Relaxed structures: Al2GeSiO7

Biaxial strain was applied to Al2GeSiO7 in the (001) plane. Positive strain is tensile. Indices refer to the conventional cell of the ordered crystal (Cm). The atoms and the rest of the lattice relaxed, so that the only stress is the imposed one.

Al2GeSiO7 (Cm), -0.5% biaxial strain in the (001) plane, relaxed in PBE:
{"group": "Cm", "cell": {"a": 6.399, "b": 7.851, "c": 4.984, "beta": 109.68}, "sites": [["Al", "4b", 0.0423, 0.3088, 0.9627], ["Ge", "2a", 0.2452, 0.5, 0.5839], ["O", "2a", 0.0238, 0, 0.5931], ["O", "2a", 0.0883, 0.5, 0.2053], ["O", "2a", 0.4416, 0, 0.6861], ["O", "4b", 0.187, 0.1708, 0.2372], ["O", "4b", 0.2741, 0.3112, 0.8089], ["Si", "2a", 0.1943, 0, 0.4138]]}

Al2GeSiO7 (Cm), +0.5% biaxial strain in the (001) plane, relaxed in PBE:
{"group": "Cm", "cell": {"a": 6.463, "b": 7.929, "c": 4.955, "beta": 110.01}, "sites": [["Al", "4b", 0.4581, 0.1904, 0.038], ["Ge", "2a", 0.2501, 0, 0.4131], ["O", "2a", 0.0602, 0.5, 0.3122], ["O", "2a", 0.4102, 0, 0.7925], ["O", "2a", 0.4752, 0.5, 0.4071], ["O", "4b", 0.2262, 0.1878, 0.191], ["O", "4b", 0.3148, 0.3304, 0.765], ["Si", "2a", 0.3061, 0.5, 0.5871]]}

Al2GeSiO7 (Cm), +1% biaxial strain in the (001) plane, relaxed in PBE:
{"group": "Cm", "cell": {"a": 6.495, "b": 7.969, "c": 4.941, "beta": 110.16}, "sites": [["Al", "4b", 0.0417, 0.31, 0.9617], ["Ge", "2a", 0.2523, 0.5, 0.5884], ["O", "2a", 0.0253, 0, 0.5928], ["O", "2a", 0.0906, 0.5, 0.2086], ["O", "2a", 0.4387, 0, 0.6887], ["O", "4b", 0.1843, 0.1691, 0.2338], ["O", "4b", 0.2737, 0.3127, 0.809], ["Si", "2a", 0.1937, 0, 0.4123]]}

Al2GeSiO7 (Cm), +1% biaxial strain in the (001) plane, other dimensions held, relaxed in PBE:
{"group": "Cm", "cell": {"a": 6.495, "b": 7.969, "c": 4.975, "beta": 110.03}, "sites": [["Al", "4b", 0.0425, 0.3098, 0.9626], ["Ge", "2a", 0.2512, 0.5, 0.5875], ["O", "2a", 0.0244, 0, 0.5913], ["O", "2a", 0.0909, 0.5, 0.2083], ["O", "2a", 0.4387, 0, 0.6883], ["O", "4b", 0.184, 0.1689, 0.2341], ["O", "4b", 0.2741, 0.3128, 0.8093], ["Si", "2a", 0.1938, 0, 0.4126]]}
